Relaxed structures: Ta2Nb3C4

One point defect at a time was put into Ta2Nb3C4: Ta-on-Nb antisite (6-fold site); Nb-on-Ta antisite; Nb interstitial. The perfect cell has 27 atoms. Its lattice was held, and the atoms relaxed.

Ta2Nb3C4 (C2/m), relaxed in r2SCAN (VASP):
{"group": "C2/m", "cell": {"a": 10.423, "b": 3.165, "c": 7.719, "beta": 119.94}, "sites": [["C", "4i", 0.1015, 0.5, 0.9003], ["C", "4i", 0.1991, 0, 0.3059], ["Nb", "2a", 0, 0, 0], ["Nb", "4i", 0.2057, 0, 0.8046], ["Ta", "4i", 0.1039, 0.5, 0.3917]]}

Ta2Nb3C4 (C2/m), relaxed in PBEsol (VASP):
{"group": "C2/m", "cell": {"a": 10.351, "b": 3.142, "c": 7.662, "beta": 119.82}, "sites": [["C", "4i", 0.1013, 0.5, 0.8999], ["C", "4i", 0.1993, 0, 0.3052], ["Nb", "2a", 0, 0, 0], ["Nb", "4i", 0.2058, 0, 0.8049], ["Ta", "4i", 0.1038, 0.5, 0.3924]]}

A neutral Ta-on-Nb antisite (6-fold site) in Ta2Nb3C4 (C2/m), 27-atom cell, relaxed in r2SCAN (VASP):
{"group": "C2/m", "cell": {"a": 10.423, "b": 9.494, "c": 7.719, "beta": 119.94}, "sites": [["C", "4i", 0.1013, 0.5, 0.9], ["C", "4i", 0.198, 0, 0.3042], ["C", "8j", 0.1011, 0.1658, 0.9009], ["C", "8j", 0.1992, 0.3334, 0.306], ["Nb", "4g", 0, 0.3337, 0], ["Nb", "4i", 0.2059, 0, 0.8044], ["Nb", "8j", 0.2052, 0.333, 0.8043], ["Ta", "2a", 0, 0, 0], ["Ta", "4i", 0.1042, 0.5, 0.3923], ["Ta", "8j", 0.1038, 0.167, 0.3918]]}

A neutral Ta-on-Nb antisite (6-fold site) in Ta2Nb3C4 (C2/m), 27-atom cell, relaxed in PBEsol (VASP):
{"group": "C2/m", "cell": {"a": 10.351, "b": 9.425, "c": 7.662, "beta": 119.82}, "sites": [["C", "4i", 0.1012, 0.5, 0.8996], ["C", "4i", 0.1986, 0, 0.304], ["C", "8j", 0.101, 0.166, 0.9003], ["C", "8j", 0.1994, 0.3334, 0.3053], ["Nb", "4g", 0, 0.3337, 0], ["Nb", "4i", 0.2061, 0, 0.8048], ["Nb", "8j", 0.2055, 0.333, 0.8048], ["Ta", "2a", 0, 0, 0], ["Ta", "4i", 0.104, 0.5, 0.3929], ["Ta", "8j", 0.1038, 0.1669, 0.3925]]}

A neutral Nb-on-Ta antisite in Ta2Nb3C4 (C2/m), 27-atom cell, relaxed in r2SCAN (VASP):
27
Lattice="-5.2113 -4.7469 -0.005 -5.2113 4.7469 -0.005 3.8591 0 -6.6852" pbc="T T T"
C -2.794 -3.164 -6.023
C -2.794 0 -6.026
C -2.794 3.164 -6.023
Nb -4.252 -1.581 -5.389
Nb 0.963 0 -5.375
Nb -4.252 1.581 -5.389
C -5.669 0 -4.657
C -0.456 -1.583 -4.644
C -0.456 1.583 -4.644
Ta -1.778 -3.166 -4.069
Ta -1.779 0 -4.074
Ta -1.778 3.166 -4.069
Ta -4.786 -3.165 -2.623
Nb -4.78 0 -2.626
Ta -4.786 3.165 -2.623
C -6.113 -1.591 -2.05
C -6.113 1.591 -2.05
C -0.898 0 -2.047
Nb -2.315 -1.578 -1.304
Nb -7.52 0 -1.318
Nb -2.315 1.578 -1.304
C -3.769 -3.165 -0.673
C -3.763 0 -0.659
C -3.769 3.165 -0.673
Nb -5.21 -1.58 -0.008
Nb -0.001 0 -0.001
Nb -5.21 1.58 -0.008

A neutral Nb-on-Ta antisite in Ta2Nb3C4 (C2/m), 27-atom cell, relaxed in PBEsol (VASP):
27
Lattice="-5.1757 -4.7126 -0.0114 -5.1757 4.7126 -0.0114 3.8244 0 -6.6397" pbc="T T T"
C -2.782 -3.141 -5.988
C -2.783 0 -5.99
C -2.782 3.141 -5.988
Nb -4.229 -1.57 -5.364
Nb -4.229 1.57 -5.364
Nb 0.95 0 -5.345
C -0.454 -1.572 -4.62
C -5.631 0 -4.637
C -0.454 1.572 -4.62
Ta -1.775 -3.143 -4.042
Ta -1.775 0 -4.046
Ta -1.775 3.143 -4.042
Ta -4.752 -3.142 -2.618
Nb -4.751 0 -2.618
Ta -4.752 3.142 -2.618
C -6.076 -1.578 -2.041
C -0.899 0 -2.031
C -6.076 1.578 -2.041
Nb -2.301 -1.568 -1.298
Nb -7.471 0 -1.316
Nb -2.301 1.568 -1.298
C -3.744 -3.142 -0.676
C -3.739 0 -0.667
C -3.744 3.142 -0.676
Nb -5.175 -1.569 -0.014
Nb -0.001 0 -0.001
Nb -5.175 1.569 -0.014

A neutral Nb interstitial in Ta2Nb3C4 (C2/m), 27-atom cell, relaxed in r2SCAN (VASP):
28
Lattice="-5.2113 -4.7469 -0.005 -5.2113 4.7469 -0.005 3.8591 0 -6.6852" pbc="T T T"
Nb -1.337 -4.633 -6.605
Nb -1.315 1.803 -6.391
C -2.763 -3.058 -6.05
C -2.731 0.124 -5.961
C -2.754 3.275 -5.875
Nb -4.147 -1.517 -5.459
Nb 1.042 0.071 -5.342
Nb -4.207 1.656 -5.224
C -0.394 -1.471 -4.638
C -0.362 1.696 -4.564
C -5.54 0.178 -4.417
Ta -1.94 -2.945 -4.066
Ta -1.663 0.09 -4.065
Ta -1.732 3.425 -3.905
C -3.249 -4.615 -3.301
Ta -3.996 -0.664 -2.929
Ta -4.71 -3.191 -2.595
Ta -4.686 3.42 -2.647
Nb -5.535 0.922 -2.104
C -6.007 -1.408 -2.002
C -0.886 0.075 -1.945
Nb -2.338 1.62 -1.32
Nb -2.197 -1.605 -1.188
Nb -7.711 0.037 -1.175
C -3.761 0.101 -0.806
C -3.796 3.223 -0.644
C -3.731 -3.077 -0.526
Nb -5.132 -1.442 -0.024

A neutral Nb interstitial in Ta2Nb3C4 (C2/m), 27-atom cell, relaxed in PBEsol (VASP):
28
Lattice="-5.1757 -4.7126 -0.0114 -5.1757 4.7126 -0.0114 3.8244 0 -6.6397" pbc="T T T"
Nb -1.336 -4.608 -6.564
Nb -1.307 1.771 -6.359
C -2.752 -3.032 -6.017
C -2.724 0.123 -5.924
C -2.742 3.246 -5.845
Nb -4.136 -1.498 -5.431
Nb 1.028 0.079 -5.303
Nb -4.18 1.647 -5.215
C -0.393 -1.461 -4.611
C -0.357 1.69 -4.537
C -5.508 0.177 -4.395
Ta -1.93 -2.929 -4.05
Ta -1.652 0.096 -4.034
Ta -1.727 3.386 -3.89
C -3.23 -4.578 -3.285
Ta -3.968 -0.66 -2.919
Ta -4.684 -3.167 -2.565
Ta -4.652 3.391 -2.644
Nb -5.496 0.911 -2.106
C -5.968 -1.387 -1.993
C -0.89 0.069 -1.93
Nb -2.319 1.62 -1.311
Nb -2.186 -1.584 -1.173
Nb -7.659 0.029 -1.186
C -3.741 0.102 -0.806
C -3.777 3.196 -0.648
C -3.708 -3.054 -0.532
Nb -5.107 -1.43 -0.016
